Computed properties of PdAg4Zn4 (I4/mmm)

PdAg4Zn4 was built from AuAg4Zn4 (I4/mmm) by replacing Au by Pd.

Structure relaxed by r2SCAN in our DFT code. Relaxed separately: the hybrid HSE06 (our DFT code) and PBEsol (our DFT code).

Computing times, on virtual CPUs of a shared AMD EPYC server
Method | k-points | One run
r2SCAN (our DFT code) | 9×9×9 | 91 s on 1 CPU
PBEsol (our DFT code) | 9×9×9 | 75 s on 1 CPU
r2SCAN+D3(BJ)-ATM+SOC (our DFT code) | 9×9×9 | 1.7 min on 2 CPUs
mBEEF (VASP) | 9×9×9 | not given
HSE06 (our DFT code) | 9×9×9 | 51 s on 16 CPUs
HISS (our DFT code) | 9×9×9 | 46 s on 16 CPUs
One run is the wall time to compute the 9-atom cell from scratch, at fixed geometry with those k-points, plus any analysis of its bands, orbitals and charges, which differs between methods.

HSE06 tends to make a metal's bands too wide and its moments too large, so a GGA is often nearer to measurement. The density of states is a broadened average over interpolated bands, and can be 20% or more from the value at the Fermi level itself.

The crystal is tetragonal (I4/mmm). Its primitive cell in extended XYZ format, in Å:
9
Lattice="0 0 -3.703 4.3341 -4.3341 -1.8515 -4.3341 -4.3341 1.8515" pbc="T T T"
Zn -1.411 -1.411 -1.852
Zn -2.923 -2.923 0
Zn 1.411 -1.411 -1.852
Zn 2.923 -2.923 -3.703
Ag -1.517 -4.334 -1.852
Ag 1.517 -4.334 -1.852
Ag 0 -5.851 0
Ag 0 -2.817 0
Pd 0 0 0

Formation energy (eV/atom): r2SCAN gives −0.121, HSE06 gives −0.172, PBEsol gives −0.141
Volume per atom (Å³): r2SCAN gives 15.46, HSE06 gives 15.92, PBEsol gives 15.09
Bulk modulus (GPa): r2SCAN gives 113, PBEsol gives 122
Density of states at E_F (states/eV per atom): r2SCAN gives 0.30, HSE06 gives 0.27, PBEsol gives 0.31
Shear modulus (GPa): r2SCAN gives 21, PBEsol gives 27
Debye temperature from elasticity (K): r2SCAN gives 201, PBEsol gives 228

It has no band gap in r2SCAN. It has none in HSE06 or HISS either. Local-orbital LDA in the program SIESTA has no result, as it relaxes the crystal to another structure. The machine-learned potential MACE-MPA-0 has no result, as it relaxes the crystal to another structure.

At 0 K, PBEsol finds no imaginary vibration at the zone centre.